Orthorhombic Pd5SnTeSe from first principles

Pd5SnTeSe was built from Pd5SnTe2 (I4/mmm) by replacing 50% of the Te by Se in an ordered pattern.

How was it computed?
The geometry is from r2SCAN+D3(BJ) (VASP, 450 eV cutoff) under symmetry constraints.

Computing times, on virtual CPUs of a shared Intel Xeon server
Method | k-points | One run
r2SCAN+D3(BJ) (VASP) | 6×6×6 | not given
r2SCAN+D3(BJ) (GPAW) | 6×6×6 | 19 min on 8 CPUs
MS-PBEl (VASP) | 6×6×6 | not given
One run is the wall time to compute the 16-atom cell from scratch, at fixed geometry with those k-points, plus any analysis of its bands, orbitals and charges, which differs between methods.

The density of states is a broadened average over interpolated bands, and can be 20% or more from the value at the Fermi level itself.

Where are the atoms?
The crystal is orthorhombic, Cmmm (No. 65), with a = 5.653 Å, b = 18.964 Å, c = 5.640 Å. Its sites are Pd 2a (0, 0, 0), 2c (0, 1/2, 1/2), 16r (0.249, 0.1048, 0.249); Sn 2b (0, 1/2, 0), 2d (0, 0, 1/2); Se 4i (0, 0.1847, 0); Te 4j (0, 0.3047, 1/2).

What does the calculation predict?
Property | r2SCAN+D3(BJ)
Formation energy (eV/atom) | −0.433
Volume per atom (Å³) | 18.89
Density of states within 0.4 eV of E_F (states/eV per atom) | 0.41

It has no band gap in r2SCAN+D3(BJ), and the states at the Fermi level are mainly Pd d.